Relaxed structures: MgAl2O4

In MgAl2O4, one Mg atom in 8 was replaced by Sn, Te or Pb. All runs used one cell of 56 atoms, in which the atoms and the lattice relaxed.

Sn substituting for Mg in MgAl2O4 (Fd-3m), 1 in 8, relaxed in HSE06 (VASP):
{"group": "P-43m", "cell": {"a": 8.149}, "sites": [["Al", "4e", 0.1236, 0.1236, 0.8764], ["Al", "12i", 0.1195, 0.3715, 0.6285], ["Mg", "3d", 0, 0, 0.5], ["Mg", "4e", 0.2495, 0.2495, 0.2495], ["O", "4e", 0.111, 0.111, 0.111], ["O", "4e", 0.3471, 0.3471, 0.6529], ["O", "12i", 0.112, 0.3893, 0.3893], ["O", "12i", 0.1348, 0.1348, 0.6411], ["Sn", "1b", 0.5, 0.5, 0.5]]}

Sn substituting for Mg in MgAl2O4 (Fd-3m), 1 in 8, relaxed in PBEsol (VASP):
{"group": "P-43m", "cell": {"a": 8.175}, "sites": [["Al", "4e", 0.1237, 0.1237, 0.8763], ["Al", "12i", 0.1196, 0.3718, 0.6282], ["Mg", "3d", 0, 0, 0.5], ["Mg", "4e", 0.2497, 0.2497, 0.2497], ["O", "4e", 0.1112, 0.1112, 0.1112], ["O", "4e", 0.3476, 0.3476, 0.6524], ["O", "12i", 0.1121, 0.3892, 0.3892], ["O", "12i", 0.135, 0.135, 0.6409], ["Sn", "1b", 0.5, 0.5, 0.5]]}

Sn substituting for Mg in MgAl2O4 (Fd-3m), 1 in 8, relaxed in r2SCAN (VASP):
{"group": "P-43m", "cell": {"a": 8.149}, "sites": [["Al", "4e", 0.1236, 0.1236, 0.8763], ["Al", "12i", 0.1195, 0.3716, 0.6284], ["Mg", "3d", 0, 0, 0.5], ["Mg", "4e", 0.2496, 0.2496, 0.2496], ["O", "4e", 0.1111, 0.1111, 0.1111], ["O", "4e", 0.347, 0.347, 0.653], ["O", "12i", 0.1121, 0.3892, 0.3892], ["O", "12i", 0.1348, 0.1348, 0.641], ["Sn", "1b", 0.5, 0.5, 0.5]]}

Te substituting for Mg in MgAl2O4 (Fd-3m), 1 in 8, relaxed in HSE06 (VASP):
{"group": "R3m", "cell": {"a": 11.54, "c": 14.143}, "sites": [["Al", "3a", 0, 0, 0.1268], ["Al", "9b", 0.004, 0.502, 0.1256], ["Al", "9b", 0.0821, 0.1643, 0.2926], ["Al", "9b", 0.1634, 0.0817, 0.9605], ["Al", "18c", 0.0756, 0.4085, 0.2881], ["Mg", "3a", 0, 0, 0.5064], ["Mg", "9b", 0.1671, 0.3342, 0.0835], ["Mg", "9b", 0.1671, 0.3342, 0.8321], ["O", "3a", 0, 0, 0.3639], ["O", "3a", 0, 0, 0.9046], ["O", "9b", 0.0015, 0.5007, 0.3598], ["O", "9b", 0.0029, 0.5014, 0.8876], ["O", "9b", 0.0751, 0.1502, 0.0426], ["O", "9b", 0.0949, 0.1899, 0.5446], ["O", "9b", 0.1481, 0.0741, 0.2147], ["O", "9b", 0.204, 0.102, 0.7008], ["O", "18c", 0.0162, 0.2563, 0.3695], ["O", "18c", 0.0932, 0.4095, 0.5454], ["Te", "3a", 0, 0, 0.7114]]}

Te substituting for Mg in MgAl2O4 (Fd-3m), 1 in 8, relaxed in PBEsol (VASP):
{"group": "R3m", "cell": {"a": 11.578, "c": 14.187}, "sites": [["Al", "3a", 0, 0, 0.1266], ["Al", "9b", 0.0043, 0.5021, 0.1258], ["Al", "9b", 0.0822, 0.1643, 0.2925], ["Al", "9b", 0.1635, 0.0818, 0.9602], ["Al", "18c", 0.0757, 0.4088, 0.2883], ["Mg", "3a", 0, 0, 0.5063], ["Mg", "9b", 0.167, 0.3341, 0.832], ["Mg", "9b", 0.167, 0.3341, 0.0835], ["O", "3a", 0, 0, 0.364], ["O", "3a", 0, 0, 0.9037], ["O", "9b", 0.0015, 0.5008, 0.3599], ["O", "9b", 0.0029, 0.5014, 0.8875], ["O", "9b", 0.0751, 0.1503, 0.0423], ["O", "9b", 0.0947, 0.1894, 0.5448], ["O", "9b", 0.1483, 0.0742, 0.2145], ["O", "9b", 0.2047, 0.1023, 0.701], ["O", "18c", 0.0161, 0.2562, 0.3696], ["O", "18c", 0.0933, 0.4095, 0.5454], ["Te", "3a", 0, 0, 0.7119]]}

Te substituting for Mg in MgAl2O4 (Fd-3m), 1 in 8, relaxed in r2SCAN (VASP):
{"group": "R3m", "cell": {"a": 11.543, "c": 14.146}, "sites": [["Al", "3a", 0, 0, 0.1268], ["Al", "9b", 0.0041, 0.502, 0.1256], ["Al", "9b", 0.0821, 0.1642, 0.2926], ["Al", "9b", 0.1635, 0.0818, 0.9604], ["Al", "18c", 0.0755, 0.4085, 0.2881], ["Mg", "3a", 0, 0, 0.5066], ["Mg", "9b", 0.1671, 0.3342, 0.0836], ["Mg", "9b", 0.1671, 0.3343, 0.832], ["O", "3a", 0, 0, 0.364], ["O", "3a", 0, 0, 0.9049], ["O", "9b", 0.0015, 0.5008, 0.3598], ["O", "9b", 0.003, 0.5015, 0.8875], ["O", "9b", 0.0751, 0.1503, 0.0427], ["O", "9b", 0.0949, 0.1899, 0.5446], ["O", "9b", 0.1482, 0.0741, 0.2147], ["O", "9b", 0.2047, 0.1024, 0.7007], ["O", "18c", 0.0161, 0.2562, 0.3695], ["O", "18c", 0.0933, 0.4096, 0.5453], ["Te", "3a", 0, 0, 0.7119]]}

Pb substituting for Mg in MgAl2O4 (Fd-3m), 1 in 8, relaxed in HSE06 (VASP):
{"group": "P-43m", "cell": {"a": 8.161}, "sites": [["Al", "4e", 0.1234, 0.1234, 0.8766], ["Al", "12i", 0.1187, 0.3708, 0.6292], ["Mg", "3d", 0, 0, 0.5], ["Mg", "4e", 0.249, 0.249, 0.249], ["O", "4e", 0.1109, 0.1109, 0.1109], ["O", "4e", 0.3442, 0.3442, 0.6558], ["O", "12i", 0.1124, 0.3894, 0.3894], ["O", "12i", 0.1339, 0.1339, 0.6417], ["Pb", "1b", 0.5, 0.5, 0.5]]}

Pb substituting for Mg in MgAl2O4 (Fd-3m), 1 in 8, relaxed in PBEsol (VASP):
{"group": "P-43m", "cell": {"a": 8.186}, "sites": [["Al", "4e", 0.1235, 0.1235, 0.8765], ["Al", "12i", 0.1188, 0.371, 0.629], ["Mg", "3d", 0, 0, 0.5], ["Mg", "4e", 0.2492, 0.2492, 0.2492], ["O", "4e", 0.111, 0.111, 0.111], ["O", "4e", 0.3445, 0.3445, 0.6555], ["O", "12i", 0.1126, 0.3894, 0.3894], ["O", "12i", 0.134, 0.134, 0.6414], ["Pb", "1b", 0.5, 0.5, 0.5]]}

Pb substituting for Mg in MgAl2O4 (Fd-3m), 1 in 8, relaxed in r2SCAN (VASP):
{"group": "P-43m", "cell": {"a": 8.161}, "sites": [["Al", "4e", 0.1234, 0.1234, 0.8766], ["Al", "12i", 0.1187, 0.3708, 0.6292], ["Mg", "3d", 0, 0, 0.5], ["Mg", "4e", 0.2491, 0.2491, 0.2491], ["O", "4e", 0.1109, 0.1109, 0.1109], ["O", "4e", 0.344, 0.344, 0.656], ["O", "12i", 0.1126, 0.3894, 0.3894], ["O", "12i", 0.1338, 0.1338, 0.6416], ["Pb", "1b", 0.5, 0.5, 0.5]]}
